Relaxed structures: Hf5Ir3

In Hf5Ir3, one Hf atom in 20 (8-fold site) was replaced by Sc, Ti or Zr. All runs used one cell of 32 atoms, in which the atoms and the lattice relaxed.

Hf5Ir3 (P63/mcm), relaxed in r2SCAN:
{"group": "P6_3/mcm", "cell": {"a": 7.938, "c": 5.511}, "sites": [["Hf", "4d", "1/3", "2/3", 0], ["Hf", "6g", 0, 0.2411, 0.25], ["Ir", "6g", 0, 0.3999, 0.75]]}

Hf5Ir3 (P63/mcm), relaxed in PBEsol:
{"group": "P6_3/mcm", "cell": {"a": 7.913, "c": 5.43}, "sites": [["Hf", "4d", "1/3", "2/3", 0], ["Hf", "6g", 0, 0.2409, 0.25], ["Ir", "6g", 0, 0.3991, 0.75]]}

Hf5Ir3 (P63/mcm), relaxed in HSE06:
{"group": "P6_3/mcm", "cell": {"a": 7.94, "c": 5.524}, "sites": [["Hf", "4d", "1/3", "2/3", 0], ["Hf", "6g", 0, 0.2412, 0.25], ["Ir", "6g", 0, 0.4021, 0.75]]}

Sc substituting for Hf (8-fold site) in Hf5Ir3 (P63/mcm), 1 in 20, relaxed in r2SCAN:
{"group": "P312", "cell": {"a": 7.93, "c": 11.021}, "sites": [["Hf", "1d", "1/3", "2/3", 0.5], ["Hf", "1e", "2/3", "1/3", 0], ["Hf", "1f", "2/3", "1/3", 0.5], ["Hf", "2h", "1/3", "2/3", 0.2476], ["Hf", "2i", "2/3", "1/3", 0.2503], ["Hf", "6l", 0.0001, 0.241, 0.6251], ["Hf", "6l", 0.0003, 0.2407, 0.1245], ["Ir", "6l", 0.001, 0.4004, 0.3747], ["Ir", "6l", 0.3994, 0.0013, 0.874], ["Sc", "1c", "1/3", "2/3", 0]]}

Sc substituting for Hf (8-fold site) in Hf5Ir3 (P63/mcm), 1 in 20, relaxed in PBEsol:
{"group": "P312", "cell": {"a": 7.899, "c": 10.881}, "sites": [["Hf", "1d", "1/3", "2/3", 0.5], ["Hf", "1e", "2/3", "1/3", 0], ["Hf", "1f", "2/3", "1/3", 0.5], ["Hf", "2h", "1/3", "2/3", 0.2476], ["Hf", "2i", "2/3", "1/3", 0.2503], ["Hf", "6l", 0.0006, 0.2411, 0.1245], ["Hf", "6l", 0.2409, 0, 0.6251], ["Ir", "6l", 0.001, 0.3998, 0.3747], ["Ir", "6l", 0.3986, 0.0007, 0.8743], ["Sc", "1c", "1/3", "2/3", 0]]}

Sc substituting for Hf (8-fold site) in Hf5Ir3 (P63/mcm), 1 in 20, relaxed in HSE06:
{"group": "P312", "cell": {"a": 7.928, "c": 11.06}, "sites": [["Hf", "1d", "1/3", "2/3", 0.5], ["Hf", "1e", "2/3", "1/3", 0], ["Hf", "1f", "2/3", "1/3", 0.5], ["Hf", "2h", "1/3", "2/3", 0.2476], ["Hf", "2i", "2/3", "1/3", 0.2503], ["Hf", "6l", 0.2407, 0.0002, 0.1246], ["Hf", "6l", 0.2412, 0.0001, 0.625], ["Ir", "6l", 0.0007, 0.4023, 0.3747], ["Ir", "6l", 0.4019, 0.0019, 0.8738], ["Sc", "1c", "1/3", "2/3", 0]]}

Ti substituting for Hf (8-fold site) in Hf5Ir3 (P63/mcm), 1 in 20, relaxed in r2SCAN:
{"group": "P312", "cell": {"a": 7.934, "c": 10.93}, "sites": [["Hf", "1d", "1/3", "2/3", 0.5], ["Hf", "1e", "2/3", "1/3", 0], ["Hf", "1f", "2/3", "1/3", 0.5], ["Hf", "2h", "1/3", "2/3", 0.2444], ["Hf", "2i", "2/3", "1/3", 0.2493], ["Hf", "6l", 0, 0.2413, 0.6258], ["Hf", "6l", 0.0018, 0.2428, 0.1239], ["Ir", "6l", 0.0009, 0.4003, 0.3743], ["Ir", "6l", 0.0022, 0.4021, 0.878], ["Ti", "1c", "1/3", "2/3", 0]]}

Ti substituting for Hf (8-fold site) in Hf5Ir3 (P63/mcm), 1 in 20, relaxed in PBEsol:
{"group": "P312", "cell": {"a": 7.907, "c": 10.777}, "sites": [["Hf", "1d", "1/3", "2/3", 0.5], ["Hf", "1e", "2/3", "1/3", 0], ["Hf", "1f", "2/3", "1/3", 0.5], ["Hf", "2h", "1/3", "2/3", 0.2434], ["Hf", "2i", "2/3", "1/3", 0.2492], ["Hf", "6l", 0.0001, 0.2413, 0.6257], ["Hf", "6l", 0.0017, 0.2425, 0.124], ["Ir", "6l", 0.0009, 0.3996, 0.3743], ["Ir", "6l", 0.0022, 0.4014, 0.8779], ["Ti", "1c", "1/3", "2/3", 0]]}

Ti substituting for Hf (8-fold site) in Hf5Ir3 (P63/mcm), 1 in 20, relaxed in HSE06:
{"group": "P312", "cell": {"a": 7.929, "c": 10.974}, "sites": [["Hf", "1d", "1/3", "2/3", 0.5], ["Hf", "1e", "2/3", "1/3", 0], ["Hf", "1f", "2/3", "1/3", 0.5], ["Hf", "2h", "1/3", "2/3", 0.2449], ["Hf", "2i", "2/3", "1/3", 0.2493], ["Hf", "6l", 0.0033, 0.2438, 0.1237], ["Hf", "6l", 0.2415, 0.0002, 0.6259], ["Ir", "6l", 0.0011, 0.4028, 0.3745], ["Ir", "6l", 0.003, 0.4048, 0.8783], ["Ti", "1c", "1/3", "2/3", 0]]}

Zr substituting for Hf (8-fold site) in Hf5Ir3 (P63/mcm), 1 in 20, relaxed in r2SCAN:
{"group": "P312", "cell": {"a": 7.946, "c": 11.011}, "sites": [["Hf", "1d", "1/3", "2/3", 0.5], ["Hf", "1e", "2/3", "1/3", 0], ["Hf", "1f", "2/3", "1/3", 0.5], ["Hf", "2h", "1/3", "2/3", 0.2497], ["Hf", "2i", "2/3", "1/3", 0.2503], ["Hf", "6l", 0.0001, 0.2414, 0.6248], ["Hf", "6l", 0.2411, 0.0011, 0.1254], ["Ir", "6l", 0, 0.3998, 0.375], ["Ir", "6l", 0.4002, 0.0016, 0.8743], ["Zr", "1c", "1/3", "2/3", 0]]}

Zr substituting for Hf (8-fold site) in Hf5Ir3 (P63/mcm), 1 in 20, relaxed in PBEsol:
{"group": "P312", "cell": {"a": 7.92, "c": 10.848}, "sites": [["Hf", "1d", "1/3", "2/3", 0.5], ["Hf", "1e", "2/3", "1/3", 0], ["Hf", "1f", "2/3", "1/3", 0.5], ["Hf", "2h", "1/3", "2/3", 0.2493], ["Hf", "2i", "2/3", "1/3", 0.2502], ["Hf", "6l", 0.0001, 0.2412, 0.6249], ["Hf", "6l", 0.2408, 0.0007, 0.1253], ["Ir", "6l", 0.0001, 0.399, 0.375], ["Ir", "6l", 0.3993, 0.0014, 0.8743], ["Zr", "1c", "1/3", "2/3", 0]]}

Zr substituting for Hf (8-fold site) in Hf5Ir3 (P63/mcm), 1 in 20, relaxed in HSE06:
{"group": "P312", "cell": {"a": 7.945, "c": 11.038}, "sites": [["Hf", "1d", "1/3", "2/3", 0.5], ["Hf", "1e", "2/3", "1/3", 0], ["Hf", "1f", "2/3", "1/3", 0.5], ["Hf", "2h", "1/3", "2/3", 0.2497], ["Hf", "2i", "2/3", "1/3", 0.2502], ["Hf", "6l", 0.0001, 0.2415, 0.6248], ["Hf", "6l", 0.2413, 0.001, 0.1253], ["Ir", "6l", 0, 0.4021, 0.3749], ["Ir", "6l", 0.4026, 0.0011, 0.8747], ["Zr", "1c", "1/3", "2/3", 0]]}
